Relaxed structures: Ga2AlNP2

Hydrostatic pressure was applied to Ga2AlNP2. The atoms and the lattice relaxed at each pressure.

Ga2AlNP2 (Imm2), at 5 GPa, relaxed in PBE (VASP):
{"group": "Imm2", "cell": {"a": 3.599, "b": 3.652, "c": 14.929}, "sites": [["Al", "2a", 0, 0, 0.3564], ["Ga", "2a", 0, 0, 0.6678], ["Ga", "2a", 0, 0, 0.9786], ["N", "2b", 0, 0.5, 0.9114], ["P", "2b", 0, 0.5, 0.262], ["P", "2b", 0, 0.5, 0.5738]]}

Ga2AlNP2 (Imm2), at 10 GPa, relaxed in PBE (VASP):
{"group": "Imm2", "cell": {"a": 3.564, "b": 3.61, "c": 14.667}, "sites": [["Al", "2a", 0, 0, 0.3572], ["Ga", "2a", 0, 0, 0.6678], ["Ga", "2a", 0, 0, 0.9779], ["N", "2b", 0, 0.5, 0.9114], ["P", "2b", 0, 0.5, 0.2622], ["P", "2b", 0, 0.5, 0.5735]]}

Ga2AlNP2 (Imm2), at 20 GPa, relaxed in PBE (VASP):
{"group": "Imm2", "cell": {"a": 3.516, "b": 3.548, "c": 14.185}, "sites": [["Al", "2a", 0, 0, 0.3589], ["Ga", "2a", 0, 0, 0.6679], ["Ga", "2a", 0, 0, 0.9764], ["N", "2b", 0, 0.5, 0.9111], ["P", "2b", 0, 0.5, 0.2628], ["P", "2b", 0, 0.5, 0.5729]]}
